Computed properties of C4H7I2NTe2 (Cc)

C4H7I2NTe2 was modelled from C4H7I2NS2 (Cc) by replacing S by Te.

Structure relaxed by PBEsol in our DFT code. Also run on that structure: the hybrid DD-r2SCANH+SOC (our DFT code). Relaxed separately: the hybrid HSE06 (our DFT code).

Computing times, on virtual CPUs of a shared AMD EPYC server
Method | k-points | One run
PBEsol (our DFT code) | 4×4×2 | 2.5 min on 1 CPU
r2SCAN (our DFT code) | 4×4×2 | 75 s on 2 CPUs
DD-r2SCANH+SOC (our DFT code) | 2×2×1 | 4.4 min on 6 CPUs
HSE06 (our DFT code) | 3×3×2 | 3 min on 4 CPUs
HSE06 (VASP) | 2×2×1 | not given
One run is the wall time to compute the 32-atom cell from scratch, at fixed geometry with those k-points, plus any analysis of its bands, orbitals and charges, which differs between methods. One run of DD-r2SCANH+SOC (our DFT code) leaves out the run for its permittivity. Semilocal runs correct the energies, forces and stresses of HSE06 (our DFT code) for a coarse k-mesh, and a single run's time leaves them out.

The formation energy's elemental references include diamond-cubic C and the I2 molecule. DD-r2SCANH is a dielectric-dependent global hybrid on r2SCAN, whose share of exact exchange is 1/ε∞. By the cell's electronic permittivity in r2SCAN, 1/ε∞ is 20.3%. The HSE06 k-mesh is coarse, which can put its gap about 0.05 eV off.

data_C4H7I2NTe2
_symmetry_space_group_name_H-M 'Cc'
_symmetry_Int_Tables_number 9
_cell_length_a 17.412
_cell_length_b 6.262
_cell_length_c 12.832
_cell_angle_alpha 90
_cell_angle_beta 130.61
_cell_angle_gamma 90
loop_
_atom_site_label
_atom_site_fract_x
_atom_site_fract_y
_atom_site_fract_z
H1 0.1715 0.5051 0.3609
H2 0.2725 0.5663 0.3623
H3 0.1083 0.2178 0.1965
H4 0.1513 0.4056 0.1382
H5 0.3194 0.4599 0.1064
H6 0.2529 0.6917 0.0955
H7 0.3879 0.701 0.1912
C1 0.3366 0.1303 0.4678
C2 0.2266 0.4342 0.3547
C3 0.174 0.3071 0.2248
C4 0.3151 0.6357 0.0996
N1 0.2956 0.2979 0.4763
Te1 0.4355 0.0734 0.1358
Te2 0.282 0.0718 0.2685
I1 0.4986 0.2965 0.0127
I2 0.0956 0.0526 0.9092

Method | Band gap (eV) | Formation energy (eV/atom) | Volume per atom (Å³)
PBEsol | 1.62 | −0.057 | 16.60
HSE06 | 2.74 | −0.046 | 18.99
DD-r2SCANH+SOC | 2.97 | n/a | n/a

In PBEsol the gap is indirect; the valence edge is mainly Te p; the conduction edge is mainly I p and Te p.

At 0 K, r2SCAN in our DFT code finds no imaginary vibration at the zone centre.